Relaxed structures: HfTiS3Se

Shear strain was applied to HfTiS3Se between [001] and [010]. The strain is the decrease of the right angle between them, in hundredths of a radian. Indices refer to the conventional cell of the ordered crystal (Cm). Only the atoms relaxed in the strained cells.

HfTiS3Se (Cm), relaxed in HSE06+D3 (VASP):
{"group": "Cm", "cell": {"a": 13.446, "b": 3.543, "c": 6.128, "beta": 116.62}, "sites": [["Hf", "2a", 0.004, 0.5, 0.5069], ["S", "2a", 0.1172, 0.5, 0.9621], ["S", "2a", 0.1198, 0, 0.4379], ["S", "2a", 0.3847, 0.5, 0.5624], ["Se", "2a", 0.3717, 0, 0.031], ["Ti", "2a", 0.0026, 0, 0.9997]]}

HfTiS3Se (Cm), relaxed in rev-vdW-DF2 (VASP):
{"group": "Cm", "cell": {"a": 13.126, "b": 3.547, "c": 6.128, "beta": 117.39}, "sites": [["Hf", "2a", 0.0037, 0.5, 0.5064], ["S", "2a", 0.1226, 0.5, 0.9671], ["S", "2a", 0.1254, 0, 0.4446], ["S", "2a", 0.3792, 0.5, 0.5559], ["Se", "2a", 0.3655, 0, 0.0254], ["Ti", "2a", 0.0036, 0, 0.0006]]}

HfTiS3Se (Cm), relaxed in r2SCAN+D3(BJ) (VASP):
{"group": "Cm", "cell": {"a": 13.2, "b": 3.556, "c": 6.147, "beta": 117.35}, "sites": [["Hf", "2a", 0.0038, 0.5, 0.507], ["S", "2a", 0.1204, 0.5, 0.9644], ["S", "2a", 0.1227, 0, 0.4424], ["S", "2a", 0.3816, 0.5, 0.5577], ["Se", "2a", 0.3684, 0, 0.0282], ["Ti", "2a", 0.003, 0, 0.0003]]}

HfTiS3Se (Cm), +1.8% shear strain between [001] and [010], relaxed in HSE06+D3 (VASP):
6
Lattice="-0.0319 -3.5423 0 6.1295 0.0551 -0.0032 -3.0963 1.7432 6.0149" pbc="T T T"
S 4.143 0.029 1.383
Se 0.947 -1.766 1.54
S -1.167 -1.772 4.574
S 2.078 0.027 4.604
Ti 2.984 -1.751 5.98
Hf -0.029 0.001 5.966

HfTiS3Se (Cm), +1.8% shear strain between [001] and [010], relaxed in rev-vdW-DF2 (VASP):
6
Lattice="-0.0319 -3.5472 0 6.1281 0.0552 -0.0001 -3.0925 1.7456 5.827" pbc="T T T"
S 4.136 0.031 1.41
Se 0.954 -1.734 1.571
S -1.161 -1.775 4.369
S 2.072 0.041 4.39
Hf -0.021 0.008 5.782
Ti 3.018 1.735 5.786

HfTiS3Se (Cm), +1.8% shear strain between [001] and [010], relaxed in r2SCAN+D3(BJ) (VASP):
6
Lattice="-0.032 -3.5557 0 6.1465 0.0553 0.0015 -3.1004 1.7498 5.8621" pbc="T T T"
S 4.146 0.032 1.39
Se 0.957 -1.755 1.545
S -1.158 -1.78 4.424
S 2.081 0.034 4.449
Hf -0.023 0.006 5.818
Ti 3.028 1.766 5.828

HfTiS3Se (Cm), +3.6% shear strain between [001] and [010], relaxed in HSE06+D3 (VASP):
6
Lattice="-0.0639 -3.5423 0 6.1295 0.1102 -0.0032 -3.0803 1.7153 6.0149" pbc="T T T"
S 4.143 0.06 1.384
Se 0.932 -1.76 1.541
S -1.184 -1.775 4.575
S 2.076 0.053 4.603
Hf -0.028 0.004 5.966
Ti 3.032 1.809 5.979

HfTiS3Se (Cm), +3.6% shear strain between [001] and [010], relaxed in rev-vdW-DF2 (VASP):
6
Lattice="-0.0638 -3.5472 0 6.1281 0.1103 -0.0001 -3.0766 1.7176 5.827" pbc="T T T"
S 4.136 0.06 1.41
Se 0.941 -1.731 1.572
S -1.177 -1.776 4.369
S 2.073 0.067 4.39
Hf -0.021 0.01 5.782
Ti 3.031 1.759 5.784

HfTiS3Se (Cm), +3.6% shear strain between [001] and [010], relaxed in r2SCAN+D3(BJ) (VASP):
6
Lattice="-0.064 -3.5557 0 6.1465 0.1106 0.0015 -3.0843 1.7218 5.8621" pbc="T T T"
S 4.146 0.061 1.39
Se 0.943 -1.751 1.546
S -1.174 -1.78 4.424
S 2.081 0.059 4.449
Hf -0.022 0.008 5.817
Ti 3.042 1.789 5.827

HfTiS3Se (Cm), +5.4% shear strain between [001] and [010], relaxed in HSE06+D3 (VASP):
6
Lattice="-0.0958 -3.5423 0.0001 6.1295 0.1652 -0.0032 -3.0644 1.6873 6.0149" pbc="T T T"
S 4.142 0.09 1.385
Se 0.917 -1.747 1.542
S -1.202 -1.777 4.575
S 2.075 0.083 4.602
Hf -0.025 0.008 5.967
Ti 3.048 1.814 5.978

HfTiS3Se (Cm), +5.4% shear strain between [001] and [010], relaxed in rev-vdW-DF2 (VASP):
6
Lattice="-0.0958 -3.5472 0 6.1281 0.1655 -0.0001 -3.0606 1.6896 5.827" pbc="T T T"
S 4.134 0.089 1.412
Se 0.926 -1.725 1.573
S -1.195 -1.777 4.37
S 2.072 0.091 4.389
Hf -0.017 0.013 5.783
Ti 3.047 1.779 5.782

HfTiS3Se (Cm), +5.4% shear strain between [001] and [010], relaxed in r2SCAN+D3(BJ) (VASP):
6
Lattice="-0.0961 -3.5557 0 6.1465 0.1659 0.0015 -3.0683 1.6937 5.8621" pbc="T T T"
S 4.145 0.091 1.391
Se 0.928 -1.743 1.547
S -1.192 -1.783 4.425
S 2.079 0.086 4.448
Hf -0.019 0.011 5.818
Ti 3.058 1.805 5.825
